Relaxed structures: WMoSe2Te2

In WMoSe2Te2, one Se atom in 8 was replaced by P, As or Bi. All runs used one cell of 24 atoms, in which the atoms and the lattice relaxed.

P substituting for Se in WMoSe2Te2 (P-6m2), 1 in 8, relaxed in PBE+D3(BJ) (GPAW):
{"group": "P3m1", "cell": {"a": 6.77, "c": 12.942}, "sites": [["Mo", "1c", "2/3", "1/3", 0.505], ["Mo", "3d", 0.1646, 0.3293, 0.5045], ["P", "1a", 0, 0, 0.6191], ["Se", "1a", 0, 0, 0.376], ["Se", "3d", 0.0009, 0.5005, 0.6293], ["Se", "3d", 0.5009, 0.0018, 0.3783], ["Te", "1c", "2/3", "1/3", 0.1402], ["Te", "1c", "2/3", "1/3", 0.8543], ["Te", "3d", 0.1654, 0.3308, 0.8522], ["Te", "3d", 0.1668, 0.3336, 0.1419], ["W", "1a", 0, 0, 0.9974], ["W", "3d", 0.0025, 0.5013, 0.9965]]}

As substituting for Se in WMoSe2Te2 (P-6m2), 1 in 8, relaxed in PBE+D3(BJ) (GPAW):
{"group": "P3m1", "cell": {"a": 6.789, "c": 12.92}, "sites": [["As", "1a", 0, 0, 0.6284], ["Mo", "1c", "2/3", "1/3", 0.5033], ["Mo", "3d", 0.1669, 0.3337, 0.5025], ["Se", "1a", 0, 0, 0.3771], ["Se", "3d", 0.001, 0.5005, 0.6276], ["Se", "3d", 0.501, 0.002, 0.3764], ["Te", "1c", "2/3", "1/3", 0.1411], ["Te", "1c", "2/3", "1/3", 0.8544], ["Te", "3d", 0.1657, 0.3314, 0.8533], ["Te", "3d", 0.1667, 0.3335, 0.1422], ["W", "1a", 0, 0, 0.9978], ["W", "3d", 0.0014, 0.5007, 0.9973]]}

Bi substituting for Se in WMoSe2Te2 (P-6m2), 1 in 8, relaxed in PBE+D3(BJ) (GPAW):
{"group": "P3m1", "cell": {"a": 6.825, "c": 13.074}, "sites": [["Bi", "1a", 0, 0, 0.6453], ["Mo", "1c", "2/3", "1/3", 0.4982], ["Mo", "3d", 0.1709, 0.3418, 0.4955], ["Se", "1a", 0, 0, 0.3778], ["Se", "3d", 0.0013, 0.5007, 0.621], ["Se", "3d", 0.5016, 0.0032, 0.3718], ["Te", "1c", "2/3", "1/3", 0.1437], ["Te", "1c", "2/3", "1/3", 0.8577], ["Te", "3d", 0.1666, 0.3332, 0.143], ["Te", "3d", 0.1671, 0.3341, 0.86], ["W", "1a", 0, 0, 0.0007], ["W", "3d", 0.5009, 0.0019, 0.001]]}
